Relaxed structures: InGaAl2N4

One point defect at a time was put into InGaAl2N4: Ga vacancy; Ga interstitial. The perfect cell has 32 atoms. Its lattice was held, and the atoms relaxed.

InGaAl2N4 (Pmm2), relaxed in PBEsol:
{"group": "Pmm2", "cell": {"a": 3.215, "b": 6.469, "c": 4.541}, "sites": [["Al", "2h", 0.5, 0.2408, 0.4996], ["Ga", "1a", 0, 0, 0.9979], ["In", "1b", 0, 0.5, 0.9979], ["N", "1c", 0.5, 0, 0.2501], ["N", "1d", 0.5, 0.5, 0.3039], ["N", "2g", 0, 0.2315, 0.7254]]}

A neutral Ga vacancy in InGaAl2N4 (Pmm2), 32-atom cell, spin-polarized, relaxed in PBEsol:
{"group": "Fmm2", "cell": {"a": 12.858, "b": 12.937, "c": 9.082}, "sites": [["Al", "16e", 0.1242, 0.1225, 0.7476], ["Al", "16e", 0.1265, 0.1185, 0.2526], ["Ga", "4a", 0, 0, 0.5018], ["Ga", "8d", 0.2494, 0, 0.0033], ["In", "8b", 0.25, 0.25, 0.0008], ["In", "8c", 0, 0.2444, 0.9999], ["N", "8c", 0, 0.1178, 0.6348], ["N", "8c", 0, 0.1216, 0.1513], ["N", "8d", 0.1255, 0, 0.3781], ["N", "8d", 0.1393, 0, 0.8598], ["N", "16e", 0.1253, 0.2496, 0.3482], ["N", "16e", 0.2497, 0.1163, 0.1369]]}

A neutral Ga interstitial in InGaAl2N4 (Pmm2), 32-atom cell, relaxed in PBEsol:
33
Lattice="-6.4291 0 -4.5408 6.4291 0 -4.5408 0 -6.4687 4.5408" pbc="T T T"
N -0.049 -1.263 -7.517
Al -1.709 -1.496 -6.703
Al 1.611 -1.496 -6.703
N 4.752 -0.087 -5.656
In -0.049 -3.235 -4.565
Ga -3.263 0 -4.568
Ga 3.166 0 -4.568
N -0.049 -4.991 -3.351
N -3.357 -1.45 -3.352
N -0.049 -1.479 -3.35
N 3.26 -1.45 -3.352
Al -1.739 -5.002 -2.442
Al 1.642 -5.002 -2.442
Al -1.74 -1.466 -2.442
Al 1.642 -1.466 -2.442
Al -4.818 -4.972 -2.163
Al 4.72 -4.972 -2.163
N -1.841 -3.235 -1.858
N 1.744 -3.235 -1.858
Ga -0.049 -3.232 -1.399
N -4.797 -3.234 -1.334
N 4.7 -3.234 -1.334
N -1.678 -6.381 -1.115
N 1.58 -6.381 -1.115
N 1.58 -0.087 -1.116
Ga -0.049 -6.368 0.006
In -3.042 -3.235 -0.002
In 2.944 -3.235 -0.002
Ga -0.049 -0.102 0.006
In -0.049 -3.234 0.926
N -3.17 -5.019 1.189
N 3.073 -5.019 1.189
N -0.049 -5.205 1.563
